Relaxed structures: Hf2TiTe6

Biaxial strain was applied to Hf2TiTe6 in the (0001) plane. Positive strain is tensile. The atoms and the rest of the lattice relaxed, so that the only stress is the imposed one.

Hf2TiTe6 (P-3m1), relaxed in r2SCAN+D3(BJ)-ATM:
{"group": "P-3m1", "cell": {"a": 3.916, "c": 20.189}, "sites": [["Hf", "2c", 0, 0, 0.3303], ["Te", "2d", "1/3", "2/3", 0.0812], ["Te", "2d", "1/3", "2/3", 0.418], ["Te", "2d", "1/3", "2/3", 0.7573], ["Ti", "1a", 0, 0, 0]]}

Hf2TiTe6 (P-3m1), -2% biaxial strain in the (0001) plane, relaxed in r2SCAN+D3(BJ):
{"group": "P-3m1", "cell": {"a": 3.831, "c": 20.286}, "sites": [["Hf", "2c", 0, 0, 0.3306], ["Te", "2d", "1/3", "2/3", 0.0825], ["Te", "2d", "1/3", "2/3", 0.4197], ["Te", "2d", "1/3", "2/3", 0.7583], ["Ti", "1a", 0, 0, 0]]}

Hf2TiTe6 (P-3m1), -2% biaxial strain in the (0001) plane, relaxed in rVV10:
{"group": "P-3m1", "cell": {"a": 3.876, "c": 20.314}, "sites": [["Hf", "2c", 0, 0, 0.3307], ["Te", "2d", "1/3", "2/3", 0.0836], ["Te", "2d", "1/3", "2/3", 0.4212], ["Te", "2d", "1/3", "2/3", 0.7598], ["Ti", "1a", 0, 0, 0]]}

Hf2TiTe6 (P-3m1), -2% biaxial strain in the (0001) plane, relaxed in r2SCAN+D3(BJ)-ATM:
{"group": "P-3m1", "cell": {"a": 3.838, "c": 20.452}, "sites": [["Hf", "2c", 0, 0, 0.3306], ["Te", "2d", "1/3", "2/3", 0.0818], ["Te", "2d", "1/3", "2/3", 0.4189], ["Te", "2d", "1/3", "2/3", 0.7575], ["Ti", "1a", 0, 0, 0]]}

Hf2TiTe6 (P-3m1), -2% biaxial strain in the (0001) plane, relaxed in HSE06+D3(BJ):
{"group": "P-3m1", "cell": {"a": 3.74, "c": 19.265}, "sites": [["Hf", "2c", 0, 0, 0.3303], ["Te", "2d", "1/3", "2/3", 0.0866], ["Te", "2d", "1/3", "2/3", 0.4252], ["Te", "2d", "1/3", "2/3", 0.7645], ["Ti", "1a", 0, 0, 0]]}

Hf2TiTe6 (P-3m1), -1% biaxial strain in the (0001) plane, relaxed in r2SCAN+D3(BJ):
{"group": "P-3m1", "cell": {"a": 3.87, "c": 20.134}, "sites": [["Hf", "2c", 0, 0, 0.3304], ["Te", "2d", "1/3", "2/3", 0.0822], ["Te", "2d", "1/3", "2/3", 0.4192], ["Te", "2d", "1/3", "2/3", 0.7583], ["Ti", "1a", 0, 0, 0]]}

Hf2TiTe6 (P-3m1), -1% biaxial strain in the (0001) plane, relaxed in rVV10:
{"group": "P-3m1", "cell": {"a": 3.915, "c": 20.174}, "sites": [["Hf", "2c", 0, 0, 0.3306], ["Te", "2d", "1/3", "2/3", 0.0834], ["Te", "2d", "1/3", "2/3", 0.4208], ["Te", "2d", "1/3", "2/3", 0.7595], ["Ti", "1a", 0, 0, 0]]}

Hf2TiTe6 (P-3m1), -1% biaxial strain in the (0001) plane, relaxed in r2SCAN+D3(BJ)-ATM:
{"group": "P-3m1", "cell": {"a": 3.877, "c": 20.308}, "sites": [["Hf", "2c", 0, 0, 0.3305], ["Te", "2d", "1/3", "2/3", 0.0815], ["Te", "2d", "1/3", "2/3", 0.4185], ["Te", "2d", "1/3", "2/3", 0.7574], ["Ti", "1a", 0, 0, 0]]}

Hf2TiTe6 (P-3m1), -1% biaxial strain in the (0001) plane, relaxed in HSE06+D3(BJ):
{"group": "P-3m1", "cell": {"a": 3.778, "c": 19.189}, "sites": [["Hf", "2c", 0, 0, 0.3304], ["Te", "2d", "1/3", "2/3", 0.0862], ["Te", "2d", "1/3", "2/3", 0.4247], ["Te", "2d", "1/3", "2/3", 0.7639], ["Ti", "1a", 0, 0, 0]]}

Hf2TiTe6 (P-3m1), +1% biaxial strain in the (0001) plane, relaxed in r2SCAN+D3(BJ):
{"group": "P-3m1", "cell": {"a": 3.948, "c": 19.907}, "sites": [["Hf", "2c", 0, 0, 0.3302], ["Te", "2d", "1/3", "2/3", 0.0815], ["Te", "2d", "1/3", "2/3", 0.4184], ["Te", "2d", "1/3", "2/3", 0.7578], ["Ti", "1a", 0, 0, 0]]}

Hf2TiTe6 (P-3m1), +1% biaxial strain in the (0001) plane, relaxed in rVV10:
{"group": "P-3m1", "cell": {"a": 3.994, "c": 19.938}, "sites": [["Hf", "2c", 0, 0, 0.3305], ["Te", "2d", "1/3", "2/3", 0.0827], ["Te", "2d", "1/3", "2/3", 0.4199], ["Te", "2d", "1/3", "2/3", 0.759], ["Ti", "1a", 0, 0, 0]]}

Hf2TiTe6 (P-3m1), +1% biaxial strain in the (0001) plane, relaxed in r2SCAN+D3(BJ)-ATM:
{"group": "P-3m1", "cell": {"a": 3.955, "c": 20.046}, "sites": [["Hf", "2c", 0, 0, 0.3302], ["Te", "2d", "1/3", "2/3", 0.0809], ["Te", "2d", "1/3", "2/3", 0.4177], ["Te", "2d", "1/3", "2/3", 0.7572], ["Ti", "1a", 0, 0, 0]]}

Hf2TiTe6 (P-3m1), +1% biaxial strain in the (0001) plane, relaxed in HSE06+D3(BJ):
{"group": "P-3m1", "cell": {"a": 3.854, "c": 19.016}, "sites": [["Hf", "2c", 0, 0, 0.3302], ["Te", "2d", "1/3", "2/3", 0.0854], ["Te", "2d", "1/3", "2/3", 0.4236], ["Te", "2d", "1/3", "2/3", 0.7633], ["Ti", "1a", 0, 0, 0]]}

Hf2TiTe6 (P-3m1), +2% biaxial strain in the (0001) plane, relaxed in r2SCAN+D3(BJ):
{"group": "P-3m1", "cell": {"a": 3.987, "c": 19.765}, "sites": [["Hf", "2c", 0, 0, 0.3302], ["Te", "2d", "1/3", "2/3", 0.0812], ["Te", "2d", "1/3", "2/3", 0.418], ["Te", "2d", "1/3", "2/3", 0.7577], ["Ti", "1a", 0, 0, 0]]}

Hf2TiTe6 (P-3m1), +2% biaxial strain in the (0001) plane, relaxed in rVV10:
{"group": "P-3m1", "cell": {"a": 4.034, "c": 19.814}, "sites": [["Hf", "2c", 0, 0, 0.3304], ["Te", "2d", "1/3", "2/3", 0.0824], ["Te", "2d", "1/3", "2/3", 0.4196], ["Te", "2d", "1/3", "2/3", 0.7588], ["Ti", "1a", 0, 0, 0]]}

Hf2TiTe6 (P-3m1), +2% biaxial strain in the (0001) plane, relaxed in r2SCAN+D3(BJ)-ATM:
{"group": "P-3m1", "cell": {"a": 3.994, "c": 19.894}, "sites": [["Hf", "2c", 0, 0, 0.3301], ["Te", "2d", "1/3", "2/3", 0.0807], ["Te", "2d", "1/3", "2/3", 0.4174], ["Te", "2d", "1/3", "2/3", 0.7571], ["Ti", "1a", 0, 0, 0]]}

Hf2TiTe6 (P-3m1), +2% biaxial strain in the (0001) plane, relaxed in HSE06+D3(BJ):
{"group": "P-3m1", "cell": {"a": 3.893, "c": 18.915}, "sites": [["Hf", "2c", 0, 0, 0.3301], ["Te", "2d", "1/3", "2/3", 0.085], ["Te", "2d", "1/3", "2/3", 0.4232], ["Te", "2d", "1/3", "2/3", 0.763], ["Ti", "1a", 0, 0, 0]]}

Hf2TiTe6 (P-3m1), +2% biaxial strain in the (0001) plane, other dimensions held, relaxed in r2SCAN+D3(BJ):
{"group": "P-3m1", "cell": {"a": 3.987, "c": 20.031}, "sites": [["Hf", "2c", 0, 0, 0.3302], ["Te", "2d", "1/3", "2/3", 0.0804], ["Te", "2d", "1/3", "2/3", 0.4171], ["Te", "2d", "1/3", "2/3", 0.7566], ["Ti", "1a", 0, 0, 0]]}

Hf2TiTe6 (P-3m1), +2% biaxial strain in the (0001) plane, other dimensions held, relaxed in rVV10:
{"group": "P-3m1", "cell": {"a": 4.034, "c": 20.054}, "sites": [["Hf", "2c", 0, 0, 0.3304], ["Te", "2d", "1/3", "2/3", 0.0817], ["Te", "2d", "1/3", "2/3", 0.4187], ["Te", "2d", "1/3", "2/3", 0.7579], ["Ti", "1a", 0, 0, 0]]}

Hf2TiTe6 (P-3m1), +2% biaxial strain in the (0001) plane, other dimensions held, relaxed in r2SCAN+D3(BJ)-ATM:
{"group": "P-3m1", "cell": {"a": 3.994, "c": 20.186}, "sites": [["Hf", "2c", 0, 0, 0.3301], ["Te", "2d", "1/3", "2/3", 0.0798], ["Te", "2d", "1/3", "2/3", 0.4163], ["Te", "2d", "1/3", "2/3", 0.756], ["Ti", "1a", 0, 0, 0]]}

Hf2TiTe6 (P-3m1), +2% biaxial strain in the (0001) plane, other dimensions held, relaxed in HSE06+D3(BJ):
{"group": "P-3m1", "cell": {"a": 3.893, "c": 19.106}, "sites": [["Hf", "2c", 0, 0, 0.3302], ["Te", "2d", "1/3", "2/3", 0.0845], ["Te", "2d", "1/3", "2/3", 0.4226], ["Te", "2d", "1/3", "2/3", 0.7622], ["Ti", "1a", 0, 0, 0]]}
